TiSn4S8Se2 (P3m1)

TiSn4S8Se2 was built from HfSn4S8Se2 (P3m1; itself made from SnS2 by substitution) by replacing Hf by Ti.

How was it computed?
We optimised the atoms and lattice with plane-wave PBE+D3(BJ) in VASP, keeping the symmetry. We then ran r2SCAN (VASP) on the result. For comparison we relaxed it with the machine-learned potential PET-MAD-S 1.6+D3(BJ).

Computing times, on virtual CPUs of a shared server
Method | k-points | One run
PBE+D3(BJ) (VASP) | 7×7×1 | 4.2 min on 2 CPUs
r2SCAN (VASP) | 7×7×1 | 18 min on 2 CPUs
PET-MAD-S 1.6+D3(BJ) | n/a | under 1 s on 1 CPU
One run is the wall time to compute the 15-atom cell from scratch, at fixed geometry with those k-points, plus any analysis of its bands, orbitals and charges, which differs between methods.

The formation energy's elemental references include the S8 molecule.

What does the calculation predict?
Property | Method and value
Band gap (eV) | PBE+D3(BJ) gives 0.18, r2SCAN gives 0.40
Formation energy (eV/atom) | PBE+D3(BJ) gives −0.637, PET-MAD-S 1.6+D3(BJ) gives −0.739
Volume per atom (Å³) | PBE+D3(BJ) gives 22.31, PET-MAD-S 1.6+D3(BJ) gives 22.79
Bulk modulus (GPa) | PET-MAD-S 1.6+D3(BJ) gives 38

The PBE+D3(BJ) gap is so narrow that the bands may be crossed or inverted.

What is known of its stability?
At 0 K, PET-MAD-S 1.6+D3(BJ) finds it unstable, with imaginary vibration in a supercell of 60 atoms (down to 99i cm⁻¹).

Where are the atoms?
The crystal is trigonal, P3m1 (No. 156), with a = 3.651 Å, c = 28.987 Å. Its sites are S 1b (1/3, 2/3, 0.0584), 1c (2/3, 1/3, 0.1537), 1b (1/3, 2/3, 0.2436), 1b (1/3, 2/3, 0.4492), 1c (2/3, 1/3, 0.5467), 1b (1/3, 2/3, 0.6491), 1c (2/3, 1/3, 0.7471), 1c (2/3, 1/3, 0.9559); Se 1c (2/3, 1/3, 0.3409), 1b (1/3, 2/3, 0.8554); Sn 1a (0, 0, 0.0072), 1a (0, 0, 0.3978), 1a (0, 0, 0.5979), 1a (0, 0, 0.7985); Ti 1a (0, 0, 0.1985).